Relaxed structures: WZrSb2Cl2

One point defect at a time was put into WZrSb2Cl2: W-on-Sb antisite; F interstitial. The perfect cell has 24 atoms. Its lattice was held, and the atoms relaxed.

A neutral W-on-Sb antisite in WZrSb2Cl2 (P-6m2), 24-atom cell, relaxed in rev-vdW-DF2 (VASP):
{"group": "P3m1", "cell": {"a": 6.595, "c": 14.488}, "sites": [["Cl", "1b", "1/3", "2/3", 0.3785], ["Cl", "1b", "1/3", "2/3", 0.6206], ["Cl", "3d", 0.3325, 0.1663, 0.3779], ["Cl", "3d", 0.3338, 0.1669, 0.6205], ["Sb", "1a", 0, 0, 0.8534], ["Sb", "3d", 0.0043, 0.5022, 0.8581], ["Sb", "3d", 0.0088, 0.5044, 0.145], ["W", "1a", 0, 0, 0.1269], ["W", "1b", "1/3", "2/3", 0.9958], ["W", "3d", 0.3091, 0.1545, 0.0074], ["Zr", "1a", 0, 0, 0.4997], ["Zr", "3d", 0.0001, 0.5, 0.4994]]}

A neutral F interstitial in WZrSb2Cl2 (P-6m2), 24-atom cell, relaxed in rev-vdW-DF2 (VASP):
{"group": "P-6m2", "cell": {"a": 6.595, "c": 14.488}, "sites": [["Cl", "2g", 0, 0, 0.3727], ["Cl", "6n", 0.5053, 0.0105, 0.3765], ["F", "1d", "1/3", "2/3", 0.5], ["Sb", "2i", "2/3", "1/3", 0.1427], ["Sb", "6n", 0.1667, 0.3333, 0.1434], ["W", "1a", 0, 0, 0], ["W", "3j", 0.0014, 0.5007, 0], ["Zr", "1f", "2/3", "1/3", 0.5], ["Zr", "3k", 0.1528, 0.3057, 0.5]]}
